Relaxed structures: TaW8

In TaW8, a fraction x of the W atoms was replaced by Mo. Every composition used one cell of 9 atoms with 8 of these sites, and the atoms and the lattice relaxed.

TaW8 (I4/mmm), relaxed in PBEsol (Quantum ESPRESSO):
{"group": "I4/mmm", "cell": {"a": 9.498, "c": 3.161}, "sites": [["Ta", "2a", 0, 0, 0], ["W", "8h", 0.1684, 0.1684, 0.5], ["W", "8i", 0, 0.334, 0]]}

TaMo2W6 (Imm2), relaxed in PBEsol (Quantum ESPRESSO):
{"group": "Imm2", "cell": {"a": 3.156, "b": 9.481, "c": 9.482}, "sites": [["Mo", "4d", 0, 0.3317, 0.6683], ["Ta", "2a", 0, 0, 0.0012], ["W", "2a", 0, 0, 0.3338], ["W", "2a", 0, 0, 0.6661], ["W", "4d", 0, 0.3312, 0.3312], ["W", "4d", 0, 0.3338, 0]]}

TaMo5W3 (Imm2), relaxed in PBEsol (Quantum ESPRESSO):
{"group": "Imm2", "cell": {"a": 3.15, "b": 9.449, "c": 9.452}, "sites": [["Mo", "2a", 0, 0, 0.6656], ["Mo", "4d", 0, 0.3314, 0.6683], ["Mo", "4d", 0, 0.3342, 0], ["Ta", "2a", 0, 0, 0.0013], ["W", "2a", 0, 0, 0.3344], ["W", "4d", 0, 0.3313, 0.331]]}

TaMo7W (Imm2), relaxed in PBEsol (Quantum ESPRESSO):
{"group": "Imm2", "cell": {"a": 3.145, "b": 9.435, "c": 9.434}, "sites": [["Mo", "2a", 0, 0, 0.3343], ["Mo", "4d", 0, 0.331, 0.3313], ["Mo", "4d", 0, 0.3314, 0.6688], ["Mo", "4d", 0, 0.3341, 0.9998], ["Ta", "2a", 0, 0, 0.0001], ["W", "2a", 0, 0, 0.6658]]}
